Relaxed structures: Si5C3

Hydrostatic pressure was applied to Si5C3. The atoms and the lattice relaxed at each pressure.

Si5C3 (P-4m2), unstable to distortion according to a learned potential, relaxed in TPSS (VASP):
{"group": "P-4m2", "cell": {"a": 3.297, "c": 9.863}, "sites": [["C", "1b", 0.5, 0.5, 0], ["C", "2g", 0, 0.5, 0.9141], ["Si", "1c", 0.5, 0.5, 0.5], ["Si", "2e", 0, 0, 0.1842], ["Si", "2g", 0, 0.5, 0.3447]]}

Si5C3 (P-4m2), unstable to distortion according to a learned potential, relaxed in vdW-DF-C09 (SIESTA):
{"group": "P-4m2", "cell": {"a": 3.298, "c": 9.942}, "sites": [["C", "1b", 0.5, 0.5, 0], ["C", "2g", 0, 0.5, 0.9168], ["Si", "1c", 0.5, 0.5, 0.5], ["Si", "2e", 0, 0, 0.1827], ["Si", "2g", 0, 0.5, 0.3439]]}

Si5C3 (P-4m2), at 1.5 GPa, relaxed in r2SCAN (VASP):
{"group": "P-4m2", "cell": {"a": 2.759, "c": 12.537}, "sites": [["C", "1b", 0.5, 0.5, 0], ["C", "2g", 0, 0.5, 0.9308], ["Si", "1c", 0.5, 0.5, 0.5], ["Si", "2e", 0, 0, 0.1651], ["Si", "2g", 0, 0.5, 0.3193]]}

Si5C3 (P-4m2), at 1.5 GPa, relaxed in PBEsol (VASP):
{"group": "P-4m2", "cell": {"a": 2.737, "c": 12.554}, "sites": [["C", "1b", 0.5, 0.5, 0], ["C", "2g", 0, 0.5, 0.9319], ["Si", "1c", 0.5, 0.5, 0.5], ["Si", "2e", 0, 0, 0.1656], ["Si", "2g", 0, 0.5, 0.3214]]}

Si5C3 (P-4m2), at 1.5 GPa, relaxed in N12 (VASP):
{"group": "P-4m2", "cell": {"a": 2.668, "c": 12.419}, "sites": [["C", "1b", 0.5, 0.5, 0], ["C", "2g", 0, 0.5, 0.9315], ["Si", "1c", 0.5, 0.5, 0.5], ["Si", "2e", 0, 0, 0.1674], ["Si", "2g", 0, 0.5, 0.3244]]}

Si5C3 (P-4m2), at 1.5 GPa, relaxed in TPSS (VASP):
{"group": "P-4m2", "cell": {"a": 2.745, "c": 12.561}, "sites": [["C", "1b", 0.5, 0.5, 0], ["C", "2g", 0, 0.5, 0.931], ["Si", "1c", 0.5, 0.5, 0.5], ["Si", "2e", 0, 0, 0.1659], ["Si", "2g", 0, 0.5, 0.3208]]}

Si5C3 (P-4m2), at 1.5 GPa, relaxed in vdW-DF-C09 (SIESTA):
{"group": "P-4m2", "cell": {"a": 2.762, "c": 12.671}, "sites": [["C", "1b", 0.5, 0.5, 0], ["C", "2g", 0, 0.5, 0.9318], ["Si", "1c", 0.5, 0.5, 0.5], ["Si", "2e", 0, 0, 0.1651], ["Si", "2g", 0, 0.5, 0.3202]]}

Si5C3 (P-4m2), at 3 GPa, relaxed in r2SCAN (VASP):
{"group": "P-4m2", "cell": {"a": 2.747, "c": 12.487}, "sites": [["C", "1b", 0.5, 0.5, 0], ["C", "2g", 0, 0.5, 0.9306], ["Si", "1c", 0.5, 0.5, 0.5], ["Si", "2e", 0, 0, 0.1657], ["Si", "2g", 0, 0.5, 0.3203]]}

Si5C3 (P-4m2), at 3 GPa, relaxed in PBEsol (VASP):
{"group": "P-4m2", "cell": {"a": 2.726, "c": 12.513}, "sites": [["C", "1b", 0.5, 0.5, 0], ["C", "2g", 0, 0.5, 0.9318], ["Si", "1c", 0.5, 0.5, 0.5], ["Si", "2e", 0, 0, 0.1661], ["Si", "2g", 0, 0.5, 0.3222]]}

Si5C3 (P-4m2), at 3 GPa, relaxed in N12 (VASP):
{"group": "P-4m2", "cell": {"a": 2.659, "c": 12.389}, "sites": [["C", "1b", 0.5, 0.5, 0], ["C", "2g", 0, 0.5, 0.9315], ["Si", "1c", 0.5, 0.5, 0.5], ["Si", "2e", 0, 0, 0.1677], ["Si", "2g", 0, 0.5, 0.3249]]}

Si5C3 (P-4m2), at 3 GPa, relaxed in TPSS (VASP):
{"group": "P-4m2", "cell": {"a": 2.733, "c": 12.513}, "sites": [["C", "1b", 0.5, 0.5, 0], ["C", "2g", 0, 0.5, 0.9308], ["Si", "1c", 0.5, 0.5, 0.5], ["Si", "2e", 0, 0, 0.1665], ["Si", "2g", 0, 0.5, 0.3219]]}

Si5C3 (P-4m2), at 3 GPa, relaxed in vdW-DF-C09 (SIESTA):
{"group": "P-4m2", "cell": {"a": 2.751, "c": 12.625}, "sites": [["C", "1b", 0.5, 0.5, 0], ["C", "2g", 0, 0.5, 0.9317], ["Si", "1c", 0.5, 0.5, 0.5], ["Si", "2e", 0, 0, 0.1656], ["Si", "2g", 0, 0.5, 0.3211]]}

Si5C3 (P-4m2), at 6 GPa, relaxed in r2SCAN (VASP):
{"group": "P-4m2", "cell": {"a": 2.726, "c": 12.392}, "sites": [["C", "1b", 0.5, 0.5, 0], ["C", "2g", 0, 0.5, 0.9304], ["Si", "1c", 0.5, 0.5, 0.5], ["Si", "2e", 0, 0, 0.1668], ["Si", "2g", 0, 0.5, 0.3223]]}

Si5C3 (P-4m2), at 6 GPa, relaxed in PBEsol (VASP):
{"group": "P-4m2", "cell": {"a": 2.705, "c": 12.441}, "sites": [["C", "1b", 0.5, 0.5, 0], ["C", "2g", 0, 0.5, 0.9316], ["Si", "1c", 0.5, 0.5, 0.5], ["Si", "2e", 0, 0, 0.1669], ["Si", "2g", 0, 0.5, 0.3235]]}

Si5C3 (P-4m2), at 6 GPa, relaxed in N12 (VASP):
{"group": "P-4m2", "cell": {"a": 2.644, "c": 12.328}, "sites": [["C", "1b", 0.5, 0.5, 0], ["C", "2g", 0, 0.5, 0.9314], ["Si", "1c", 0.5, 0.5, 0.5], ["Si", "2e", 0, 0, 0.1684], ["Si", "2g", 0, 0.5, 0.3257]]}

Si5C3 (P-4m2), at 6 GPa, relaxed in TPSS (VASP):
{"group": "P-4m2", "cell": {"a": 2.71, "c": 12.428}, "sites": [["C", "1b", 0.5, 0.5, 0], ["C", "2g", 0, 0.5, 0.9307], ["Si", "1c", 0.5, 0.5, 0.5], ["Si", "2e", 0, 0, 0.1675], ["Si", "2g", 0, 0.5, 0.3236]]}

Si5C3 (P-4m2), at 6 GPa, relaxed in vdW-DF-C09 (SIESTA):
{"group": "P-4m2", "cell": {"a": 2.727, "c": 12.551}, "sites": [["C", "1b", 0.5, 0.5, 0], ["C", "2g", 0, 0.5, 0.9316], ["Si", "1c", 0.5, 0.5, 0.5], ["Si", "2e", 0, 0, 0.1665], ["Si", "2g", 0, 0.5, 0.3225]]}
